Crystal record: BaLaFe2O6 (P4/mmm)

The starting structure is a guess, made by putting other elements into another crystal's structure, and relaxing or resizing it with learned potentials.

How was it computed?
The geometry is from r2SCAN (VASP, 520 eV cutoff) under symmetry constraints. Single-point runs followed with the hybrid HSE06 (VASP). Values from PBEsol (GPAW) follow a separate relaxation.

Computing times, on virtual CPUs of a shared Intel Xeon server
Method | k-points | One run
r2SCAN (VASP) | 8×8×4 | not given
r2SCAN (GPAW) | 8×8×4 | 5.6 min on 8 CPUs
PBEsol (GPAW) | 8×8×4 | 2.2 min on 8 CPUs
MS-B86bl (VASP) | 8×8×4 | not given
MS2 (VASP) | 8×8×4 | not given
HSE06 (VASP) | 8×8×4 | not given
PBEsol+DMFT (w2dynamics) | 10×10×6 | not given
One run is the wall time to compute the 10-atom cell from scratch, at fixed geometry with those k-points, plus any analysis of its bands, orbitals and charges, which differs between methods. HSE06 (VASP) takes its exact exchange from every second k-point along each axis. DMFT's k-points and times are for primitive cells, which can have fewer atoms, and one run covers its bands and all the iterations of its loop.

r2SCAN tends to overstate a metal's moments. HSE06 tends to make a metal's bands too wide and its moments too large, so a GGA is often nearer to measurement. The density of states is a broadened average over interpolated bands, and can be 20% or more from the value at the Fermi level itself. The spins were started parallel, and another order may lie lower. A review of the runs doubts the spin moment per atom and density of states from MS2 (VASP), as the run may have ended in a false, metastable or unconverged electronic or spin state.

Where are the atoms?
The crystal is tetragonal (P4/mmm). Its primitive cell in fractional coordinates:
a, b, c = 3.927, 3.927, 7.797 Å; α, β, γ = 90°, 90°, 90°
O 0.5 0.5 0
O 0.5 0.5 0.5
O 0 0.5 0.2686
O 0 0.5 0.7314
O 0.5 0 0.2686
O 0.5 0 0.7314
Fe 0.5 0.5 0.2521
Fe 0.5 0.5 0.7479
Ba 0 0 0
La 0 0 0.5

What is known of its stability?
At 0 K, the machine-learned potential PET-OMat-S finds it unstable, with imaginary vibration in a supercell of 40 atoms (down to 88i cm⁻¹).

What does the calculation predict?
Property | r2SCAN | HSE06 | PBEsol
Formation energy (eV/atom) | −2.540 | n/a | −2.268
Spin moment per atom (μB) | 0.85 | 0.90 | 0.67
Volume per atom (Å³) | 12.02 | n/a | 11.58
Density of states at E_F (states/eV per atom) | 0.23 | 0.06 | 0.35

It has no band gap in r2SCAN, and the states at the Fermi level are mainly Fe d and O p. It has none in HSE06 either. MS2 in the program VASP disagrees on the density of states at E_F, giving 0.73 states/eV per atom. Dynamical mean-field theory (PBEsol+DMFT in w2dynamics; U = 7.2 eV and J = 0.82 eV on Fe d; a static U of 8 eV on O p; no 4f states) describes the paramagnet at 600 K. Such results depend on U and J, and some true Mott insulators stay metals. The paramagnet is a bad metal, in which d electrons of Fe scatter too strongly to form quasiparticles, so it has no mass enhancement. It has unscreened d moments of up to 4.2 μB.

What has been measured?
A sample of this composition has been made, with a cell that fits Pm-3m (Kharton et al., 2008).